Tetragonal AgPt2Zn from first principles

AgPt2Zn was derived from RhPt2Zn (I-4m2) by replacing Rh by Ag.

We optimised the atoms and lattice with plane-wave r2SCAN in our DFT code, keeping the symmetry. For comparison we relaxed it with the hybrid HSE06 (our DFT code).

Computing times, on virtual CPUs of a shared AMD EPYC server
Method | k-points | One run
r2SCAN (our DFT code) | 14×14×14 | 1.8 min on 1 CPU
TM (VASP) | 14×14×14 | not given
MS2 (VASP) | 14×14×14 | not given
HSE03 (our DFT code) | 11×11×11 | 52 s on 8 CPUs
HSE06 (our DFT code) | 11×11×11 | 51 s on 8 CPUs
One run is the wall time to compute the 4-atom cell from scratch, at fixed geometry with those k-points, plus any analysis of its bands, orbitals and charges, which differs between methods.

The plasma energy is the unscreened one, from the bands' slopes on the Fermi surface, which was sampled on a fine grid of its own, and not on the k-mesh. It is not the plasmon's energy, which is shifted by transitions between bands. Among metals that have been measured, Drude fits to optical data mostly come within 10% of such values for simple and noble metals. They are up to about 40% lower for transition metals and their compounds, and lower still for strongly correlated ones. The mean over directions is a root mean square. Spin-orbit coupling can matter with Pt: in tests on metals with 5d elements, it lowered the plasma energy by 5% typically and 17% at most. The product ρλ of resistivity and mean free path follows from the Fermi surface alone, which was sampled on a fine grid of its own, and not on the k-mesh. It assumes one mean free path λ for all electrons, and gives neither ρ nor λ by itself. The smaller it is, the less resistivity a thin film's or wire's surfaces add. As a guide to real films it is rough: among metals that have been measured, fits to resistivity against thickness match it for some, and are larger for most, at times tenfold. The mean over directions is a harmonic one, and can be far from the value in any one direction: here the values in the basal plane and along c differ by a factor of up to 1.7. Spin-orbit coupling can matter with Pt: in tests on W and Pt, it raised ρλ by 10 to 25%. HSE06 tends to make a metal's bands too wide and its moments too large, so a GGA is often nearer to measurement.

{"space_group": "I-4m2 (No. 119)", "abc_angstrom": [4.005, 4.005, 7.648], "angles": [90, 90, 90], "sites": [["Zn", "2c", 0, 0.5, 0.25], ["Ag", "2a", 0, 0, 0], ["Pt", "2b", 0, 0, 0.5], ["Pt", "2d", 0.5, 0, 0.25]]}

At 0 K, PBEsol in our DFT code finds an imaginary vibration in a supercell of 500 atoms, which may only come from too few k-points, though PBEsol in the program VASP finds no imaginary vibration at the zone centre.

Formation energy (eV/atom): r2SCAN gives −0.198, HSE06 gives −0.250
Volume per atom (Å³): r2SCAN gives 15.33, HSE06 gives 15.43
Drude plasma energy (mean over directions), in eV: r2SCAN gives 5.39
Resistivity times mean free path, ρλ (mean over directions), in 10⁻¹⁶ Ω m²: r2SCAN gives 11.3

It has no band gap in r2SCAN, and the states at the Fermi level are mainly Pt d. It has none in HSE03 or HSE06 either.